Ni4CuIn5 (P3m1)

Ni4CuIn5 was built from Ag4CuIn5 (P3m1; itself made from Ag by substitution) by replacing Ag by Ni.

We optimised the atoms and lattice with plane-wave r2SCAN in VASP, keeping the symmetry. For comparison we relaxed it with PBEsol (VASP) and the machine-learned potential PET-OMat-S.

Computing times, on virtual CPUs of a shared Intel Xeon server
Method | k-points | One run
r2SCAN (VASP) | 12×12×2 | 2.8 min on 12 CPUs
PBEsol (VASP) | 12×12×2 | 4.6 min on 2 CPUs
PET-OMat-S | n/a | under 1 s on 1 CPU
One run is the wall time to compute the 10-atom cell from scratch, at fixed geometry with those k-points, plus any analysis of its bands, orbitals and charges, which differs between methods.

A machine-learned potential finds that this structure, once disturbed, distorts and gains at least 132 meV per atom. The properties listed below are for a state with no moment on Ni. The density of states is a broadened average over interpolated bands, and can be 20% or more from the value at the Fermi level itself.

data_Ni4CuIn5
_symmetry_space_group_name_H-M 'P3m1'
_symmetry_Int_Tables_number 156
_cell_length_a 3.151
_cell_length_b 3.151
_cell_length_c 19.684
_cell_angle_alpha 90
_cell_angle_beta 90
_cell_angle_gamma 120
loop_
_atom_site_label
_atom_site_fract_x
_atom_site_fract_y
_atom_site_fract_z
Cu1 0.3333 0.6667 0.1759
Ni1 0 0 0.2559
Ni2 0 0 0.4484
Ni3 0 0 0.6422
Ni4 0 0 0.8369
In1 0 0 0.0731
In2 0.3333 0.6667 0.3511
In3 0.3333 0.6667 0.5453
In4 0.3333 0.6667 0.739
In5 0.3333 0.6667 0.9324

Method | Formation energy (eV/atom) | Volume per atom (Å³) | Density of states at E_F (states/eV per atom)
r2SCAN | 0.134 | 16.93 | 0.56
PBEsol | 0.115 | 16.50 | 0.57
PET-OMat-S | 0.119 | 17.33 | n/a

It has no band gap in r2SCAN, and the states at the Fermi level are mainly Ni d.

At 0 K, PET-OMat-S finds it unstable against strain. In r2SCAN it is unstable against its elements.